Relaxed structures: SnZn3Hf4O12

A uniaxial stress strained SnZn3Hf4O12 along [110]. Positive strain is tensile. Indices refer to the conventional cell of the ordered crystal (Im-3). The atoms and the rest of the lattice relaxed, so that the only stress is the imposed one.

SnZn3Hf4O12 (Im-3), +0.8% uniaxial strain along [110], relaxed in PBEsol (VASP):
{"group": "C2/m", "cell": {"a": 10.956, "b": 7.768, "c": 7.794, "beta": 134.66}, "sites": [["Hf", "4e", 0.25, 0.25, 0], ["Hf", "4f", 0.25, 0.25, 0.5], ["O", "4i", 0.1916, 0.5, 0.8701], ["O", "4i", 0.1919, 0.5, 0.5153], ["O", "8j", 0.0004, 0.1778, 0.6925], ["O", "8j", 0.1778, 0.308, 0.1786], ["Sn", "2a", 0, 0, 0], ["Zn", "2b", 0, 0.5, 0], ["Zn", "2c", 0, 0, 0.5], ["Zn", "2d", 0, 0.5, 0.5]]}

SnZn3Hf4O12 (Im-3), +1.6% uniaxial strain along [110], relaxed in PBEsol (VASP):
{"group": "C2/m", "cell": {"a": 10.914, "b": 7.758, "c": 7.81, "beta": 134.32}, "sites": [["Hf", "4e", 0.25, 0.25, 0], ["Hf", "4f", 0.25, 0.25, 0.5], ["O", "4i", 0.1915, 0.5, 0.8707], ["O", "4i", 0.1918, 0.5, 0.5163], ["O", "8j", 0.0009, 0.178, 0.6931], ["O", "8j", 0.178, 0.3079, 0.1796], ["Sn", "2a", 0, 0, 0], ["Zn", "2b", 0, 0.5, 0], ["Zn", "2c", 0, 0, 0.5], ["Zn", "2d", 0, 0.5, 0.5]]}

SnZn3Hf4O12 (Im-3), +2.4% uniaxial strain along [110], relaxed in PBEsol (VASP):
{"group": "C2/m", "cell": {"a": 10.872, "b": 7.749, "c": 7.827, "beta": 133.98}, "sites": [["Hf", "4e", 0.25, 0.25, 0], ["Hf", "4f", 0.25, 0.25, 0.5], ["O", "4i", 0.1914, 0.5, 0.8715], ["O", "4i", 0.1917, 0.5, 0.5172], ["O", "8j", 0.0013, 0.1782, 0.6936], ["O", "8j", 0.1781, 0.3077, 0.1805], ["Sn", "2a", 0, 0, 0], ["Zn", "2b", 0, 0.5, 0], ["Zn", "2c", 0, 0, 0.5], ["Zn", "2d", 0, 0.5, 0.5]]}

SnZn3Hf4O12 (Im-3), +2.4% uniaxial strain along [110], other dimensions held, relaxed in PBEsol (VASP):
{"group": "C2/m", "cell": {"a": 11.0, "b": 7.778, "c": 7.872, "beta": 134.32}, "sites": [["Hf", "4e", 0.25, 0.25, 0], ["Hf", "4f", 0.25, 0.25, 0.5], ["O", "4i", 0.1915, 0.5, 0.516], ["O", "4i", 0.1919, 0.5, 0.8713], ["O", "8j", 0.0008, 0.1786, 0.6936], ["O", "8j", 0.1786, 0.3074, 0.1801], ["Sn", "2a", 0, 0, 0], ["Zn", "2b", 0, 0.5, 0], ["Zn", "2c", 0, 0, 0.5], ["Zn", "2d", 0, 0.5, 0.5]]}
